MnFe4Co4Ni (P4mm)

MnFe4Co4Ni was modelled from MnFe4Pt4Ni (P4mm; itself made from FePt by substitution) by replacing Pt by Co.

Method
VASP relaxed the cell in PBEsol, with PBE PAW potentials (Mn_pv, Fe, Co, Ni), a 500 eV cutoff, Gaussian smearing of 0.1 eV. A copy was also relaxed with the machine-learned potential PET-OMat-S.

Computing times, on virtual CPUs of a shared Intel Xeon server
Method | k-points | One run
PBEsol (VASP) | 11×11×2 | not given
PET-OMat-S | n/a | under 1 s on 1 CPU
PBEsol+DMFT (w2dynamics) | 14×14×2 | 35 min on 16 CPUs
One run is the wall time to compute the 10-atom cell from scratch, at fixed geometry with those k-points, plus any analysis of its bands, orbitals and charges, which differs between methods. DMFT's k-points and times are for primitive cells, which can have fewer atoms, and one run covers its bands and all the iterations of its loop.

The formation energy's elemental references include antiferromagnetic fcc Mn. Optical values are for the mean permittivity over polarisations, from direct transitions, broadened by 0.1 eV or more, and lack excitons, local fields and phonons. They have a k-mesh of their own (16×16×4), which can leave them a few per cent off. Free electrons have Gaussian fillings of 0.2 eV here, and an assumed damping of 0.1 eV. In tests on known metals, the reflectance of orange or red light was typically 5 points off, but up to 30 in coloured ones such as copper and gold. In tests on known crystals, the index and extinction at 193 nm were typically 0.1 off, and at times 0.6. The density of states is a broadened average over interpolated bands, and can be 20% or more from the value at the Fermi level itself. The spins were started parallel, and another order may lie lower.

Properties
Property | PBEsol | PET-OMat-S
Formation energy (eV/atom) | 0.043 | 0.032
Spin moment per atom (μB) | 1.48 | n/a
Volume per atom (Å³) | 10.55 | 11.14
Reflectance at 589 nm (%) | 67.3 | n/a
Refractive index at 589 nm | 3.13 | n/a
Extinction coefficient at 193 nm | 1.88 | n/a
Bulk modulus (GPa) | n/a | 133
Density of states at E_F (states/eV per atom) | 1.34 | n/a

It has no band gap in PBEsol, and the states at the Fermi level are mainly Co d and Fe d. MS1 in the program VASP has no result, as it failed a test of convergence. Dynamical mean-field theory (PBEsol+DMFT in w2dynamics; U = 7.3 eV and J = 0.88 eV on Co d; U = 6.6 eV and J = 0.82 eV on Fe d; U = 6 eV and J = 0.76 eV on Mn d; U = 8.5 eV and J = 0.93 eV on Ni d) describes the paramagnet at 600 K. Such results depend on U and J. The paramagnet is a metal whose carriers scatter off the localised d electrons of Fe, so no mass enhancement is given. It has unscreened d moments of up to 1.8 μB.

Stability
At 0 K, PET-OMat-S finds no imaginary vibration at the zone centre. In PBEsol it is unstable against its elements.

Structure
The crystal is tetragonal (P4mm). Its primitive cell in POSCAR format:
MnFe4Co4Ni
1.0
2.4542 0 0
0 2.4542 0
0 0 17.5106
Mn Fe Ni Co
1 4 1 4
Direct
0 0 0.9964
0 0 0.1988
0 0 0.3994
0 0 0.6016
0 0 0.8026
0.5 0.5 0.0964
0.5 0.5 0.2993
0.5 0.5 0.5006
0.5 0.5 0.7016
0.5 0.5 0.9035